Trigonal V3PtTe8 from first principles

V3PtTe8 was derived from PtTe2 (P-3m1) by replacing 75% of the Pt by V in an ordered pattern.

Method
The DFT code relaxed the cell in r2SCAN, with the DFT code's soft PAW datasets, plane waves to 500 eV, Gaussian smearing of 0.1 eV. A copy was also relaxed with the hybrid HSE06 and PBEsol.

Computing times, on virtual CPUs of a shared AMD EPYC server
Method | k-points | One run
r2SCAN | 7×5×5 | 95 s on 2 CPUs
PBEsol | 7×5×5 | 2 min on 1 CPU
HSE06 | 7×5×5 | 1.9 min on 16 CPUs
PBEsol+DMFT (w2dynamics) | 6×6×6 | not given
One run is the wall time to compute the 12-atom cell from scratch, at fixed geometry with those k-points, plus any analysis of its bands, orbitals and charges, which differs between methods. DMFT's k-points and times are for primitive cells, which can have fewer atoms, and one run covers its bands and all the iterations of its loop.

The cell's proportions changed by 29% as it relaxed. A machine-learned potential finds that this structure, once disturbed, distorts and gains at least 42 meV per atom. r2SCAN tends to overstate a metal's moments. HSE06 tends to make a metal's bands too wide and its moments too large, so a GGA is often nearer to measurement. Bulk V3PtTe8 was computed with parallel spins. At its relaxed geometry under PBEsol, the lower of two antiparallel starts ends within 15 meV per magnetic atom, so the true order is left open. That test may not hold for r2SCAN, which finds much larger moments.

Structure
{"space_group": "P-3m1 (No. 164)", "abc_angstrom": [7.556, 7.556, 6.665], "angles": [90, 90, 120], "sites": [["Te", "6i", 0.1649, 0.3299, 0.243], ["Te", "2d", 0.6667, 0.3333, 0.2497], ["V", "3e", 0, 0.5, 0], ["Pt", "1a", 0, 0, 0]]}

Stability
At 0 K, r2SCAN finds it unstable, with imaginary vibration at the zone centre (down to 34i cm⁻¹).

Properties
Property | Method and value
Formation energy (eV/atom) | r2SCAN gives −0.406, HSE06 gives −0.530, PBEsol gives −0.270
Spin moment per atom (μB) | r2SCAN gives 0.36, HSE06 gives 0.42, PBEsol gives 0.32
Volume per atom (Å³) | r2SCAN gives 27.46, HSE06 gives 29.55, PBEsol gives 24.63
Bulk modulus (GPa) | PBEsol gives 43

It has no band gap in r2SCAN, and the states at the Fermi level are mainly V d and Te p. It has none in HSE06 either. Dynamical mean-field theory (PBEsol+DMFT in w2dynamics; U = 4.9 eV and J = 0.64 eV on V d; a static U of 2 eV on Te p) describes the paramagnet at 600 K. Such results depend on U and J, and some true Mott insulators stay metals. The paramagnet is a metal whose quasiparticles are damped, so its mass enhancement is rough. It has a mass enhancement of 2.6 and unscreened d moments of up to 1.5 μB.